Relaxed structures: HfZr2S5Te

The Zr and Hf atoms of HfZr2S5Te were arranged in different patterns on the sites that they share. All patterns used one cell of 18 atoms with 6 of these sites, and the atoms and the lattice relaxed.

HfZr2S5Te (P1), P1 order with 67% unlike pairs, relaxed in HSE06+D3 (VASP):
18
Lattice="3.2027 -5.5484 0.0049 3.1974 1.8412 6.3172 -6.3987 -3.7002 6.3248" pbc="T T T"
Hf 2.107 -3.65 0.058
S 1.061 -1.83 1.461
Te -0.002 -3.702 4.493
S -3.206 -5.565 4.961
S -3.186 -1.854 4.959
S 3.214 -1.858 4.957
S -0.009 -0.02 4.955
Zr -1.09 -5.59 6.395
Zr -4.22 -3.699 6.393
Zr 2.179 -3.703 6.391
Hf -1.095 -1.805 6.376
Zr 2.106 -0.045 6.388
S -2.177 -7.438 7.782
S 1.061 -5.534 7.785
S -2.074 -3.684 7.777
S 4.325 -3.687 7.776
S 1.019 -1.893 7.775
Te -0.001 -7.406 10.817

HfZr2S5Te (P1), P1 order with 67% unlike pairs, relaxed in rev-vdW-DF2 (VASP):
18
Lattice="3.1963 -5.5349 0.004 3.1939 1.8392 6.1382 -6.3862 -3.6907 6.1411" pbc="T T T"
Hf 2.102 -3.639 0.058
S 1.06 -1.828 1.485
Te 0.001 -3.693 4.299
S -3.198 -5.552 4.747
S 3.211 -1.852 4.745
S -3.177 -1.85 4.745
S -0.006 -0.019 4.743
Zr -1.089 -5.574 6.213
Zr -4.212 -3.687 6.212
Zr 2.176 -3.69 6.212
Hf -1.093 -1.797 6.195
Zr 2.103 -0.041 6.21
S -2.174 -7.418 7.622
S 1.062 -5.521 7.626
S -2.071 -3.675 7.618
S 4.317 -3.678 7.619
S 1.018 -1.885 7.618
Te -3.193 -1.851 10.436

HfZr2S5Te (P1), P1 order with 67% unlike pairs, relaxed in r2SCAN+D3(BJ) (VASP):
18
Lattice="3.2109 -5.5606 0.005 3.206 1.8452 6.1781 -6.4158 -3.7092 6.1858" pbc="T T T"
Hf 2.111 -3.656 0.057
S 1.067 -1.836 1.464
Te -0.003 -3.71 4.36
S -3.216 -5.581 4.816
S -3.19 -1.859 4.813
S 3.226 -1.862 4.811
S -0.01 -0.023 4.809
Hf -1.099 -1.807 6.237
Zr -1.094 -5.603 6.257
Zr -4.231 -3.707 6.255
Zr 2.185 -3.71 6.254
Zr 2.111 -0.045 6.251
S -2.19 -7.455 7.644
S 1.067 -5.549 7.648
S -2.077 -3.691 7.639
S 4.339 -3.694 7.638
S 1.016 -1.898 7.638
Te -0.002 -7.422 10.544

HfZr2S5Te (P1), P1 order with 56% unlike pairs, relaxed in HSE06+D3 (VASP):
18
Lattice="3.1985 -5.5482 0.0057 3.2026 1.8494 6.3207 -6.3985 -3.6928 6.3253" pbc="T T T"
Hf 2.098 -3.666 0.058
S 1.055 -1.844 1.463
Te -0.009 -3.718 4.498
S -0.017 -7.4 4.966
S -3.2 -5.573 4.963
S 3.212 -1.864 4.962
S -0.005 -0.016 4.96
Hf -1.106 -5.611 6.384
Zr -4.227 -3.711 6.393
Zr 2.172 -3.713 6.398
Zr -1.098 -1.825 6.395
Zr 2.108 -0.05 6.39
S -2.175 -7.427 7.777
S 1.012 -5.521 7.782
S -2.087 -3.737 7.779
S 4.323 -3.69 7.781
S 1.036 -1.897 7.792
Te -3.204 -1.857 10.815

HfZr2S5Te (P1), P1 order with 56% unlike pairs, relaxed in rev-vdW-DF2 (VASP):
18
Lattice="3.1925 -5.5349 0.0059 3.1979 1.8453 6.138 -6.3858 -3.6841 6.1407" pbc="T T T"
Hf 2.091 -3.656 0.058
S 1.053 -1.841 1.487
Te -0.007 -3.71 4.302
S -3.191 -5.559 4.749
S 3.209 -1.86 4.746
S -0.003 -0.016 4.743
S -0.017 -7.382 4.752
Hf -1.104 -5.599 6.204
Zr -4.219 -3.701 6.213
Zr 2.169 -3.704 6.215
Zr -1.094 -1.82 6.212
Zr 2.103 -0.05 6.207
S -2.172 -7.407 7.618
S 1.013 -5.509 7.622
S -2.083 -3.729 7.621
S 4.315 -3.681 7.621
S 1.035 -1.89 7.632
Te -3.194 -1.853 10.435

HfZr2S5Te (P1), P1 order with 56% unlike pairs, relaxed in r2SCAN+D3(BJ) (VASP):
18
Lattice="3.2064 -5.5605 0.0071 3.212 1.8527 6.1797 -6.4135 -3.7022 6.1831" pbc="T T T"
Hf 2.102 -3.671 0.058
S 1.061 -1.85 1.466
Te -0.009 -3.729 4.363
S -0.019 -7.415 4.819
S -3.205 -5.589 4.816
S 3.226 -1.869 4.814
S -0.003 -0.017 4.81
Hf -1.11 -5.627 6.243
Zr -4.236 -3.72 6.254
Zr 2.18 -3.722 6.259
Zr -1.1 -1.829 6.254
Zr 2.114 -0.052 6.25
S -2.184 -7.441 7.637
S 1.012 -5.533 7.642
S -2.088 -3.752 7.64
S 4.339 -3.696 7.642
S 1.038 -1.901 7.655
Te -3.209 -1.862 10.537

HfZr2S5Te (P1), P1 order with 44% unlike pairs, relaxed in HSE06+D3 (VASP):
18
Lattice="3.1983 -5.5446 0.0012 3.2027 1.8532 6.3209 -6.4046 -3.6895 6.3252" pbc="T T T"
Zr 2.107 -3.671 0.07
S 1.058 -1.798 1.455
Te -0.015 -3.711 4.494
S -3.202 -5.541 4.96
S -3.227 -1.86 4.96
S 3.196 -1.858 4.961
S -0.01 -0.013 4.961
Hf -1.108 -5.608 6.379
Hf -4.217 -3.707 6.379
Zr 2.165 -3.709 6.393
Zr -1.102 -1.821 6.394
Zr 2.109 -0.046 6.393
S -2.139 -7.44 7.772
S 1.004 -5.517 7.778
S -2.113 -3.735 7.771
S 4.306 -3.701 7.791
S 1.028 -1.894 7.792
Te -3.203 -1.852 10.816

HfZr2S5Te (P1), P1 order with 44% unlike pairs, relaxed in rev-vdW-DF2 (VASP):
18
Lattice="3.1922 -5.5318 0.0027 3.1991 1.8487 6.1388 -6.39 -3.6812 6.1395" pbc="T T T"
Zr 2.099 -3.665 0.072
S 1.055 -1.796 1.481
Te -0.011 -3.702 4.298
S -3.193 -5.526 4.746
S -3.221 -1.857 4.746
S 3.193 -1.854 4.745
S -0.007 -0.014 4.744
Hf -1.104 -5.596 6.197
Hf -4.204 -3.699 6.199
Zr 2.165 -3.701 6.211
Zr -1.094 -1.814 6.211
Zr 2.108 -0.047 6.21
S -2.134 -7.421 7.612
S 1.006 -5.504 7.618
S -2.108 -3.728 7.611
S 4.298 -3.694 7.633
S 1.027 -1.888 7.632
Te -3.192 -1.849 10.437

HfZr2S5Te (P1), P1 order with 44% unlike pairs, relaxed in r2SCAN+D3(BJ) (VASP):
18
Lattice="3.2058 -5.5563 0.0017 3.2136 1.8585 6.1812 -6.419 -3.6975 6.1808" pbc="T T T"
Zr 2.111 -3.679 0.072
S 1.063 -1.797 1.458
Te -0.013 -3.72 4.358
S -3.207 -5.548 4.811
S -3.237 -1.864 4.811
S 3.207 -1.861 4.812
S -0.007 -0.012 4.811
Hf -1.111 -5.622 6.235
Hf -4.222 -3.715 6.237
Zr 2.173 -3.716 6.253
Zr -1.103 -1.823 6.252
Zr 2.117 -0.046 6.254
S -2.141 -7.455 7.629
S 1.004 -5.526 7.636
S -2.118 -3.748 7.628
S 4.319 -3.709 7.656
S 1.028 -1.897 7.654
Te -3.203 -1.855 10.539
